Relaxed structures: MgZnO2

One point defect at a time was put into MgZnO2: O vacancy (site 1 of 2); Mg interstitial. The perfect cell has 32 atoms. Its lattice was held, and the atoms relaxed.

A neutral Mg interstitial in MgZnO2 (Pmc21), 32-atom cell, relaxed in r2SCAN (VASP):
33
Lattice="0 -5.1613 -5.6149 0 -5.1613 5.6149 -6.5259 -5.1613 0" pbc="T T T"
O -1.628 -7.112 -4.692
Zn -4.894 -9.927 -4.437
Mg -3.162 -7.68 -3.595
O -0.135 -4.507 -3.582
O -0.149 -7.568 -1.979
Mg -3.103 -10.737 -1.926
O -3.153 -6.631 -1.934
Mg -0.16 -5.576 -1.926
Mg -3.135 -4.609 -1.925
O -4.894 -10.809 -1.034
Zn -4.894 -12.845 -0.891
O -1.817 -9.684 -0.92
Zn -4.894 -8.91 -0.939
Zn -1.901 -7.719 -0.926
Mg -4.894 -6.532 -0.947
O -1.446 -4.522 -0.92
Zn -1.362 -2.558 -0.926
Zn -1.651 -10.294 0.919
O -1.635 -7.112 0.923
Zn -1.612 -5.132 0.919
O -4.894 -12.589 1.123
Zn -4.894 -10.617 1.058
O -4.894 -6.755 1.058
O -6.444 -9.67 1.725
O -3.345 -9.67 1.725
Mg -6.459 -7.724 1.665
Mg -3.33 -7.724 1.665
Mg -0.101 -7.68 2.02
O -3.128 -4.507 2.032
O -3.113 -7.568 3.636
O -0.11 -6.631 3.68
Mg -0.128 -4.609 3.69
O -4.894 -9.703 4.721

A neutral Mg interstitial in MgZnO2 (Pmc21), 32-atom cell, relaxed in PBEsol (VASP):
33
Lattice="0 -5.1628 -5.6129 0 -5.1628 5.6129 -6.5454 -5.1628 0" pbc="T T T"
O -1.637 -7.111 -4.692
Zn -4.909 -9.938 -4.428
Mg -3.175 -7.68 -3.595
O -0.133 -4.514 -3.588
O -0.15 -7.577 -1.976
Mg -3.108 -10.743 -1.922
O -3.16 -6.635 -1.924
Mg -0.165 -5.58 -1.922
Mg -3.141 -4.603 -1.916
O -4.909 -10.813 -1.035
Zn -4.909 -8.903 -0.962
Zn -4.909 -12.849 -0.889
O -1.827 -9.679 -0.912
Zn -1.905 -7.719 -0.924
Mg -4.909 -6.522 -0.949
O -1.446 -4.517 -0.912
Zn -1.368 -2.556 -0.924
Zn -1.658 -10.298 0.923
O -1.636 -7.111 0.92
Zn -1.614 -5.136 0.923
Zn -4.909 -10.612 1.045
O -4.909 -6.769 1.044
O -4.909 -12.585 1.119
O -6.463 -9.682 1.725
O -3.355 -9.682 1.725
Mg -6.481 -7.73 1.655
Mg -3.337 -7.73 1.655
Mg -0.098 -7.68 2.018
O -3.14 -4.514 2.025
O -3.123 -7.577 3.637
O -0.113 -6.635 3.689
Mg -0.132 -4.603 3.697
O -4.909 -9.699 4.729
